Relaxed structures: In2Al2PAs3

In In2Al2PAs3, one In atom in 8 (next to 4 As) was replaced by Ga or Sn. All runs used one cell of 32 atoms, in which the atoms and the lattice relaxed.

In2Al2PAs3 (Pmm2), relaxed in r2SCAN+rVV10 (our DFT code):
{"group": "Pmm2", "cell": {"a": 4.116, "b": 8.207, "c": 5.824}, "sites": [["Al", "2g", 0, 0.2565, 0.0038], ["As", "1a", 0, 0, 0.2281], ["As", "2h", 0.5, 0.254, 0.7718], ["In", "1c", 0.5, 0, 0.5036], ["In", "1d", 0.5, 0.5, 0.4881], ["P", "1b", 0, 0.5, 0.2289]]}

In2Al2PAs3 (Pmm2), relaxed in HISS (our DFT code):
{"group": "Pmm2", "cell": {"a": 4.108, "b": 8.193, "c": 5.809}, "sites": [["Al", "2g", 0, 0.2566, 0.0039], ["As", "1a", 0, 0, 0.2295], ["As", "2h", 0.5, 0.254, 0.7704], ["In", "1c", 0.5, 0, 0.5037], ["In", "1d", 0.5, 0.5, 0.488], ["P", "1b", 0, 0.5, 0.2302]]}

In2Al2PAs3 (Pmm2), relaxed in optB88-vdW (CP2K):
{"group": "Pmm2", "cell": {"a": 4.176, "b": 8.322, "c": 5.926}, "sites": [["Al", "2g", 0, 0.2576, 0.0042], ["As", "1a", 0, 0, 0.2262], ["As", "2h", 0.5, 0.2544, 0.7738], ["In", "1c", 0.5, 0, 0.504], ["In", "1d", 0.5, 0.5, 0.4871], ["P", "1b", 0, 0.5, 0.2266]]}

Ga substituting for In (next to 4 As) in In2Al2PAs3 (Pmm2), 1 in 8, relaxed in r2SCAN (our DFT code):
{"group": "Fmm2", "cell": {"a": 16.394, "b": 16.447, "c": 11.625}, "sites": [["Al", "16e", 0.1271, 0.1243, 0.8746], ["Al", "16e", 0.1276, 0.1238, 0.3792], ["As", "8c", 0, 0.1184, 0.4965], ["As", "8c", 0, 0.1259, 0.9892], ["As", "8d", 0.1203, 0, 0.7537], ["As", "8d", 0.1279, 0, 0.2607], ["As", "16e", 0.1266, 0.249, 0.2621], ["Ga", "4a", 0, 0, 0.6267], ["In", "4a", 0, 0, 0.1267], ["In", "8b", 0.25, 0.25, 0.119], ["In", "8c", 0, 0.2483, 0.6268], ["In", "8d", 0.2483, 0, 0.619], ["P", "16e", 0.249, 0.1246, 0.9883]]}

Ga substituting for In (next to 4 As) in In2Al2PAs3 (Pmm2), 1 in 8, relaxed in PBEsol (our DFT code):
{"group": "Fmm2", "cell": {"a": 16.367, "b": 16.418, "c": 11.582}, "sites": [["Al", "16e", 0.1273, 0.1243, 0.8747], ["Al", "16e", 0.1277, 0.1238, 0.3793], ["As", "8c", 0, 0.1184, 0.4965], ["As", "8c", 0, 0.1259, 0.9894], ["As", "8d", 0.1204, 0, 0.7536], ["As", "8d", 0.128, 0, 0.2604], ["As", "16e", 0.1267, 0.2491, 0.2618], ["Ga", "4a", 0, 0, 0.6268], ["In", "4a", 0, 0, 0.1268], ["In", "8b", 0.25, 0.25, 0.1187], ["In", "8c", 0, 0.2482, 0.6268], ["In", "8d", 0.2482, 0, 0.6188], ["P", "16e", 0.2491, 0.1246, 0.9888]]}

Ga substituting for In (next to 4 As) in In2Al2PAs3 (Pmm2), 1 in 8, relaxed in r2SCAN+rVV10 (our DFT code):
{"group": "Fmm2", "cell": {"a": 16.345, "b": 16.398, "c": 11.585}, "sites": [["Al", "16e", 0.1271, 0.1243, 0.8745], ["Al", "16e", 0.1276, 0.1238, 0.3792], ["As", "8c", 0, 0.1184, 0.4965], ["As", "8c", 0, 0.1259, 0.9892], ["As", "8d", 0.1202, 0, 0.7536], ["As", "8d", 0.1279, 0, 0.2607], ["As", "16e", 0.1266, 0.249, 0.2621], ["Ga", "4a", 0, 0, 0.6267], ["In", "4a", 0, 0, 0.1268], ["In", "8b", 0.25, 0.25, 0.119], ["In", "8c", 0, 0.2483, 0.6268], ["In", "8d", 0.2483, 0, 0.6191], ["P", "16e", 0.249, 0.1246, 0.9884]]}

Ga substituting for In (next to 4 As) in In2Al2PAs3 (Pmm2), 1 in 8, relaxed in HSE06 (our DFT code):
{"group": "Fmm2", "cell": {"a": 16.4, "b": 16.452, "c": 11.627}, "sites": [["Al", "16e", 0.1272, 0.1243, 0.8747], ["Al", "16e", 0.1277, 0.1238, 0.3792], ["As", "8c", 0, 0.1187, 0.4964], ["As", "8c", 0, 0.1259, 0.9895], ["As", "8d", 0.1206, 0, 0.7537], ["As", "8d", 0.1279, 0, 0.2604], ["As", "16e", 0.1267, 0.2491, 0.2617], ["Ga", "4a", 0, 0, 0.6267], ["In", "4a", 0, 0, 0.1268], ["In", "8b", 0.25, 0.25, 0.1188], ["In", "8c", 0, 0.2483, 0.6269], ["In", "8d", 0.2483, 0, 0.6188], ["P", "16e", 0.2491, 0.1246, 0.9887]]}

Ga substituting for In (next to 4 As) in In2Al2PAs3 (Pmm2), 1 in 8, relaxed in HISS (our DFT code):
{"group": "Fmm2", "cell": {"a": 16.319, "b": 16.366, "c": 11.559}, "sites": [["Al", "16e", 0.1271, 0.1243, 0.8747], ["Al", "16e", 0.1277, 0.1238, 0.3791], ["As", "8c", 0, 0.1186, 0.4969], ["As", "8c", 0, 0.1259, 0.9899], ["As", "8d", 0.1205, 0, 0.7533], ["As", "8d", 0.1279, 0, 0.26], ["As", "16e", 0.1266, 0.2491, 0.2613], ["Ga", "4a", 0, 0, 0.6267], ["In", "4a", 0, 0, 0.1268], ["In", "8b", 0.25, 0.25, 0.1189], ["In", "8c", 0, 0.2483, 0.6269], ["In", "8d", 0.2483, 0, 0.6189], ["P", "16e", 0.2491, 0.1246, 0.9891]]}

Ga substituting for In (next to 4 As) in In2Al2PAs3 (Pmm2), 1 in 8, relaxed in optB88-vdW (CP2K):
{"group": "Fmm2", "cell": {"a": 16.577, "b": 16.641, "c": 11.785}, "sites": [["Al", "16e", 0.1276, 0.1244, 0.8748], ["Al", "16e", 0.1281, 0.1238, 0.3794], ["As", "8c", 0, 0.1186, 0.4954], ["As", "8c", 0, 0.1258, 0.9881], ["As", "8d", 0.1209, 0, 0.7549], ["As", "8d", 0.128, 0, 0.2618], ["As", "16e", 0.1267, 0.249, 0.263], ["Ga", "4a", 0, 0, 0.6271], ["In", "4a", 0, 0, 0.1269], ["In", "8b", 0.25, 0.25, 0.1186], ["In", "8c", 0, 0.2484, 0.6268], ["In", "8d", 0.2485, 0, 0.6185], ["P", "16e", 0.249, 0.1246, 0.9873]]}

Sn substituting for In (next to 4 As) in In2Al2PAs3 (Pmm2), 1 in 8, relaxed in r2SCAN (our DFT code):
{"group": "Fmm2", "cell": {"a": 16.474, "b": 16.534, "c": 11.761}, "sites": [["Al", "16e", 0.1283, 0.1259, 0.8781], ["Al", "16e", 0.1293, 0.125, 0.376], ["As", "8c", 0, 0.1249, 0.9894], ["As", "8c", 0, 0.1272, 0.4864], ["As", "8d", 0.1271, 0, 0.2608], ["As", "8d", 0.1294, 0, 0.7636], ["As", "16e", 0.1272, 0.25, 0.761], ["In", "4a", 0, 0, 0.1268], ["In", "8b", 0.25, 0.25, 0.1188], ["In", "8c", 0, 0.2493, 0.1278], ["In", "8d", 0.2493, 0, 0.1176], ["P", "16e", 0.2499, 0.1251, 0.9894], ["Sn", "4a", 0, 0, 0.6265]]}

Sn substituting for In (next to 4 As) in In2Al2PAs3 (Pmm2), 1 in 8, relaxed in PBEsol (our DFT code):
{"group": "Fmm2", "cell": {"a": 16.445, "b": 16.509, "c": 11.711}, "sites": [["Al", "16e", 0.1282, 0.126, 0.8779], ["Al", "16e", 0.1296, 0.1248, 0.3763], ["As", "8c", 0, 0.1249, 0.9895], ["As", "8c", 0, 0.127, 0.4872], ["As", "8d", 0.1272, 0, 0.2606], ["As", "8d", 0.1293, 0, 0.7628], ["As", "16e", 0.1273, 0.2498, 0.2609], ["In", "4a", 0, 0, 0.1269], ["In", "8b", 0.25, 0.25, 0.1185], ["In", "8c", 0, 0.2492, 0.1281], ["In", "8d", 0.2492, 0, 0.1171], ["P", "16e", 0.2497, 0.1251, 0.9897], ["Sn", "4a", 0, 0, 0.6267]]}

Sn substituting for In (next to 4 As) in In2Al2PAs3 (Pmm2), 1 in 8, relaxed in r2SCAN+rVV10 (our DFT code):
{"group": "Fmm2", "cell": {"a": 16.413, "b": 16.477, "c": 11.725}, "sites": [["Al", "16e", 0.1282, 0.1259, 0.8781], ["Al", "16e", 0.1293, 0.1249, 0.3759], ["As", "8c", 0, 0.125, 0.9895], ["As", "8c", 0, 0.1272, 0.4864], ["As", "8d", 0.1271, 0, 0.2607], ["As", "8d", 0.1292, 0, 0.7637], ["As", "16e", 0.1272, 0.25, 0.2611], ["In", "4a", 0, 0, 0.1268], ["In", "8b", 0.25, 0.25, 0.1187], ["In", "8c", 0, 0.2494, 0.1279], ["In", "8d", 0.2495, 0, 0.1176], ["P", "16e", 0.2499, 0.1251, 0.9894], ["Sn", "4a", 0, 0, 0.6264]]}

Sn substituting for In (next to 4 As) in In2Al2PAs3 (Pmm2), 1 in 8, relaxed in HSE06 (our DFT code):
{"group": "Fmm2", "cell": {"a": 16.472, "b": 16.531, "c": 11.758}, "sites": [["Al", "16e", 0.1283, 0.1259, 0.8781], ["Al", "16e", 0.1295, 0.1249, 0.3761], ["As", "8c", 0, 0.1252, 0.9896], ["As", "8c", 0, 0.127, 0.4869], ["As", "8d", 0.1274, 0, 0.2605], ["As", "8d", 0.1292, 0, 0.763], ["As", "16e", 0.1272, 0.2499, 0.261], ["In", "4a", 0, 0, 0.1269], ["In", "8b", 0.25, 0.25, 0.1186], ["In", "8c", 0, 0.2494, 0.1281], ["In", "8d", 0.2493, 0, 0.1173], ["P", "16e", 0.2498, 0.125, 0.9894], ["Sn", "4a", 0, 0, 0.6265]]}

Sn substituting for In (next to 4 As) in In2Al2PAs3 (Pmm2), 1 in 8, relaxed in optB88-vdW (CP2K):
{"group": "Fmm2", "cell": {"a": 16.672, "b": 16.748, "c": 11.925}, "sites": [["Al", "16e", 0.1287, 0.1259, 0.878], ["Al", "16e", 0.1299, 0.125, 0.3762], ["As", "8c", 0, 0.1248, 0.9883], ["As", "8c", 0, 0.1274, 0.4858], ["As", "8d", 0.1272, 0, 0.262], ["As", "8d", 0.1298, 0, 0.7642], ["As", "16e", 0.1274, 0.2499, 0.2621], ["In", "4a", 0, 0, 0.1272], ["In", "8b", 0.25, 0.25, 0.1185], ["In", "8c", 0, 0.249, 0.1281], ["In", "8d", 0.2489, 0, 0.1172], ["P", "16e", 0.2497, 0.1251, 0.9882], ["Sn", "4a", 0, 0, 0.6268]]}
